Relaxed structures: Mg4Zn3O7

One point defect at a time was put into Mg4Zn3O7: O vacancy (site 4 of 4); Zn vacancy (site 2 of 2). The perfect cell has 56 atoms. Its lattice was held, and the atoms relaxed.

Mg4Zn3O7 (C2/m), relaxed in r2SCAN:
{"group": "C2/m", "cell": {"a": 9.48, "b": 4.226, "c": 6.687, "beta": 97.93}, "sites": [["Mg", "4i", 0.0721, 0.5, 0.2136], ["Mg", "4i", 0.2128, 0.5, 0.6436], ["O", "2d", 0, 0.5, 0.5], ["O", "4i", 0.075, 0, 0.2156], ["O", "4i", 0.1394, 0.5, 0.9257], ["O", "4i", 0.2179, 0, 0.6422], ["Zn", "2c", 0, 0, 0.5], ["Zn", "4i", 0.1427, 0, 0.9268]]}

A neutral O vacancy (site 4 of 4) in Mg4Zn3O7 (C2/m), 56-atom cell, relaxed in r2SCAN:
55
Lattice="-0.9352 4.2264 6.6208 -0.9352 -4.2264 6.6208 9.4803 0 0.0184" pbc="T T T"
O 3.365 0 0.51
Zn 8.063 0 0.486
O 0.526 0 1.425
Mg 5.242 0 1.403
Mg 2.388 0 2.359
O 7.09 0 2.365
O -0.461 -2.114 3.311
Zn 4.277 -2.104 3.335
Zn -0.445 0 3.293
O -0.461 2.114 3.311
Zn 4.277 2.104 3.335
O 4.29 0 3.355
Mg 6.206 0 4.189
Mg 1.412 -2.119 4.268
O 6.212 -2.106 4.261
O 1.457 0 4.257
Mg 1.412 2.119 4.268
O 6.212 2.106 4.261
O 3.316 -2.09 5.218
Mg 8.071 -2.115 5.227
Mg 3.253 0 5.202
O 8.037 0 5.194
O 3.316 2.09 5.218
Mg 8.071 2.115 5.227
O 0.471 -2.106 6.134
O 0.471 2.106 6.134
Zn 5.234 -2.025 6.153
Zn 0.422 0 6.168
Zn 5.234 2.025 6.153
Zn 6.736 0 6.918
Zn 2.38 -2.111 7.123
O 7.178 -2.128 7.13
O 2.466 0 7.127
Zn 2.38 2.111 7.123
O 7.178 2.128 7.13
Mg -0.452 -2.083 8.032
Mg -0.452 2.083 8.032
O 4.319 -2.107 8.071
O -0.371 0 8.074
Mg 4.251 0 8.145
O 4.319 2.107 8.071
O 1.422 -2.118 9.009
Mg 6.216 -2.102 8.981
Mg 1.454 0 9.004
O 6.136 0 9.011
O 1.422 2.118 9.009
Mg 6.216 2.102 8.981
Zn 8.074 0 9.896
O 3.334 0 9.972
O 0.55 0 10.901
Mg 5.228 0 10.925
O 7.116 0 11.818
Mg 2.404 0 11.857
Zn -0.452 0 12.758
O 4.268 0 12.764

A neutral O vacancy (site 4 of 4) in Mg4Zn3O7 (C2/m), 56-atom cell, relaxed in PBE:
55
Lattice="-0.9451 4.2805 6.7051 -0.9451 -4.2805 6.7051 9.6096 0 0.0227" pbc="T T T"
O 3.419 0 0.524
Zn 8.176 0 0.498
O 0.542 0 1.445
Mg 5.316 0 1.419
Mg 2.425 0 2.388
O 7.182 0 2.395
Zn -0.447 0 3.332
Zn 4.336 -2.128 3.381
O 4.353 0 3.408
Zn 4.336 2.128 3.381
Mg 6.293 0 4.236
Mg 1.428 -2.146 4.325
O 6.303 -2.131 4.317
O 1.481 0 4.311
Mg 1.428 2.146 4.325
O 6.303 2.131 4.317
O 3.361 -2.112 5.288
Mg 8.179 -2.142 5.298
Mg 3.289 0 5.27
O 8.143 0 5.258
O 3.361 2.112 5.288
Mg 8.179 2.142 5.298
O 0.476 -2.13 6.21
Zn 5.305 -2.059 6.23
Zn 0.418 0 6.246
O 0.476 2.13 6.21
Zn 5.305 2.059 6.23
Zn 6.8 0 6.994
O 7.287 -2.157 7.227
Zn 2.415 -2.135 7.219
O 2.52 0 7.223
Zn 2.415 2.135 7.219
O 7.287 2.157 7.227
Mg -0.452 -2.107 8.134
Mg -0.452 2.107 8.134
O 4.388 -2.133 8.177
O -0.351 0 8.186
O 4.388 2.133 8.177
Mg 4.309 0 8.261
O 1.444 -2.147 9.128
Mg 6.309 -2.126 9.093
Mg 1.483 0 9.122
O 6.218 0 9.13
O 1.444 2.147 9.128
Mg 6.309 2.126 9.093
Zn 8.186 0 10.02
O -1.411 -2.138 10.058
O 3.383 0 10.105
O -1.411 2.138 10.058
O 0.57 0 11.046
Mg 5.302 0 11.069
Mg 2.439 0 12.012
O 7.214 0 11.969
Zn -0.455 0 12.917
O 4.326 0 12.925

A neutral Zn vacancy (site 2 of 2) in Mg4Zn3O7 (C2/m), 56-atom cell, spin-polarized, relaxed in r2SCAN:
55
Lattice="-0.9352 4.2264 6.6208 -0.9352 -4.2264 6.6208 9.4803 0 0.0184" pbc="T T T"
O 3.376 0 0.499
Zn 8.066 0 0.512
O 0.497 0 1.423
Mg 5.227 0 1.411
Mg 2.404 0 2.336
O 7.092 0 2.361
O -0.47 -2.083 3.328
O 4.283 0 3.309
O -0.47 2.083 3.328
Zn -0.416 0 3.428
O 1.51 0 4.137
Mg 1.403 -2.059 4.291
O 6.179 -2.122 4.267
Mg 6.135 0 4.264
Mg 1.403 2.059 4.291
O 6.179 2.122 4.267
O 3.295 -2.108 5.196
Mg 8.08 -2.063 5.242
Mg 3.245 0 5.233
O 7.944 0 5.165
O 3.295 2.108 5.196
Mg 8.08 2.063 5.242
O 0.458 -2.281 6.145
Zn 5.227 -2.096 6.145
O 5.194 0 6.138
Zn 5.227 2.096 6.145
O 0.458 2.281 6.145
O 7.163 -2.114 7.122
Zn 2.333 -2.041 7.085
Zn 7.221 0 7.097
Zn 2.333 2.041 7.085
O 7.163 2.114 7.122
O 2.506 0 7.161
Mg -0.434 -2.071 8.018
Mg 4.32 0 8.043
Mg -0.434 2.071 8.018
O 4.324 -2.119 8.062
O 4.324 2.119 8.062
O -0.507 0 8.192
Mg 1.433 0 8.93
O 1.421 -2.095 8.971
Mg 6.202 -2.118 8.999
O 6.144 0 8.999
O 1.421 2.095 8.971
Mg 6.202 2.118 8.999
Zn 3.33 -2.11 9.926
Zn 3.33 2.11 9.926
O 3.331 0 9.958
Zn 8.066 0 9.982
O 0.526 0 10.899
Mg 5.217 0 10.895
Mg 2.374 0 11.842
O 7.081 0 11.801
Zn -0.445 0 12.757
O 4.265 0 12.764

A neutral Zn vacancy (site 2 of 2) in Mg4Zn3O7 (C2/m), 56-atom cell, spin-polarized, relaxed in PBE:
55
Lattice="-0.9451 4.2805 6.7051 -0.9451 -4.2805 6.7051 9.6096 0 0.0227" pbc="T T T"
O 3.428 0 0.511
Zn 8.179 0 0.531
Mg 5.3 0 1.429
O 0.499 0 1.458
Mg 2.441 0 2.367
O 7.182 0 2.392
O 9.133 -2.108 3.395
O 4.345 0 3.352
O 9.133 2.108 3.395
Zn -0.413 0 3.476
O 1.541 0 4.19
O 6.267 -2.149 4.323
Mg 6.217 0 4.323
O 6.267 2.149 4.323
Mg 1.421 -2.086 4.35
Mg 1.421 2.086 4.35
O 8.046 0 5.232
O 3.336 -2.134 5.263
Mg 8.191 -2.091 5.314
Mg 3.291 0 5.303
O 3.336 2.134 5.263
Mg 8.191 2.091 5.314
O 0.461 -2.308 6.222
Zn 5.3 -2.123 6.222
O 5.264 0 6.214
Zn 5.3 2.123 6.222
O 0.461 2.308 6.222
Zn 2.361 -2.066 7.176
O 7.27 -2.139 7.218
Zn 7.324 0 7.195
Zn 2.361 2.066 7.176
O 7.27 2.139 7.218
O 2.551 0 7.258
Mg -0.435 -2.102 8.12
Mg 4.383 0 8.144
Mg -0.435 2.102 8.12
O 4.394 -2.146 8.167
O 4.394 2.146 8.167
O -0.508 0 8.302
Mg 1.463 0 9.047
O 1.441 -2.12 9.084
Mg 6.292 -2.146 9.114
O 6.227 0 9.115
O 1.441 2.12 9.084
Mg 6.292 2.146 9.114
Zn 3.38 -2.137 10.051
O 3.382 0 10.089
Zn 8.183 0 10.114
Zn 3.38 2.137 10.051
O 0.549 0 11.028
Mg 5.29 0 11.038
O 7.175 0 11.946
Mg 2.409 0 11.995
Zn -0.443 0 12.917
O 4.326 0 12.926
